Hexagonal Nb4SeS3 from first principles

Nb4SeS3 was modelled from NbS (P-6m2) by replacing 25% of the S by Se in an ordered pattern.

r2SCAN: meta-GGA DFT, gave the structure
PBEsol: plane-wave DFT, relaxed for itself
PET-OMAD-S: machine-learned potential, relaxed for itself

Computing times, on virtual CPUs of a shared Intel Xeon server
Method | k-points | One run
r2SCAN | 10×6×6 | 94 s on 1 CPU
PBEsol | 10×6×6 | 65 s on 1 CPU
r2SCAN (second run) | 10×6×6 | 57 s on 1 CPU
PET-OMAD-S | n/a | under 1 s on 1 CPU
One run is the wall time to compute the 8-atom cell from scratch, at fixed geometry with those k-points, plus any analysis of its bands, orbitals and charges, which differs between methods.

The formation energy's elemental references include the S8 molecule. The density of states is a broadened average over interpolated bands, and can be 20% or more from the value at the Fermi level itself.

Formation energy (eV/atom): r2SCAN gives −0.995, PBEsol gives −1.000, PET-OMAD-S gives −0.989
Volume per atom (Å³): r2SCAN gives 16.24, PBEsol gives 15.74, PET-OMAD-S gives 15.72
Bulk modulus (GPa): PBEsol gives 184, PET-OMAD-S gives 164
Density of states within 0.4 eV of E_F (states/eV per atom): r2SCAN gives 0.54, PBEsol gives 0.57

It has no band gap in r2SCAN, and the states at the Fermi level are mainly Nb d. The tight-binding model GFN1-xTB has no result, as it relaxes the crystal to another structure.

At 0 K, r2SCAN finds no imaginary vibration at the zone centre. Its r2SCAN energy of mixing from NbS and NbSe in the P-6m2 structure is −6 meV/atom.

The crystal is hexagonal (P-6m2). Its primitive cell in JSON:
{"lattice_angstrom": [[0.0, 0.0, -3.3571], [3.3429, -5.79, 0.0], [-3.3429, -5.79, 0.0]], "species": ["Se", "S", "S", "S", "Nb", "Nb", "Nb", "Nb"], "fractional": [[0.5, 0.8333, 0.8333], [0.5, 0.8297, 0.3352], [0.5, 0.3352, 0.8297], [0.5, 0.3352, 0.3352], [0.0, 0.0135, 0.0135], [0.0, 0.0135, 0.4729], [0.0, 0.4729, 0.0135], [0.0, 0.5, 0.5]]}